Relaxed structures: WRu3

Films of WRu3 with (0001) faces were cut to different thicknesses. Each has the bulk's composition, and bare surfaces. The in-plane lattice was held at the bulk's, and all atoms relaxed.

WRu3 (P63/mmc), relaxed in PBEsol (VASP):
{"group": "P6_3/mmc", "cell": {"a": 5.446, "c": 4.325}, "sites": [["Ru", "6h", 0.1664, 0.3328, 0.25], ["W", "2d", "1/3", "2/3", 0.75]]}

The (0001) surface of WRu3 (P63/mmc), 4.3 Å film, relaxed in PBEsol (VASP):
8
Lattice="5.4458 0 0 -2.7229 4.7162 0 0 0 15.1611" pbc="T T F"
Ru 0 1.593 6.571
W 2.723 1.572 6.62
Ru -1.343 3.92 6.571
Ru 1.343 3.92 6.571
W 0 3.144 8.541
Ru 1.38 0.797 8.59
Ru 4.066 0.797 8.59
Ru 2.723 3.123 8.59

The (0001) surface of WRu3 (P63/mmc), 6.5 Å film, relaxed in PBEsol (VASP):
12
Lattice="5.4458 0 0 -2.7229 4.7162 0 0 0 17.3221" pbc="T T F"
Ru 0 1.573 6.567
W 2.723 1.572 6.629
Ru -1.361 3.93 6.567
Ru 1.361 3.93 6.567
Ru 1.364 0.788 8.661
Ru 4.081 0.788 8.661
W 0 3.144 8.661
Ru 2.723 3.141 8.661
W 2.723 1.572 10.693
Ru 0 1.573 10.756
Ru -1.361 3.93 10.756
Ru 1.361 3.93 10.756

The (0001) surface of WRu3 (P63/mmc), 8.6 Å film, relaxed in PBEsol (VASP):
16
Lattice="5.4458 0 0 -2.7229 4.7162 0 0 0 19.4832" pbc="T T F"
Ru 0 1.573 6.548
Ru -1.361 3.93 6.548
Ru 1.36 3.93 6.548
W 2.723 1.572 6.645
Ru 1.371 0.792 8.642
Ru 4.074 0.792 8.642
W 0 3.144 8.586
Ru 2.723 3.133 8.642
Ru 0 1.583 10.841
Ru -1.352 3.924 10.841
Ru 1.352 3.924 10.841
W 2.723 1.572 10.897
W 0 3.144 12.838
Ru 1.362 0.787 12.935
Ru 4.083 0.787 12.935
Ru 2.723 3.143 12.935
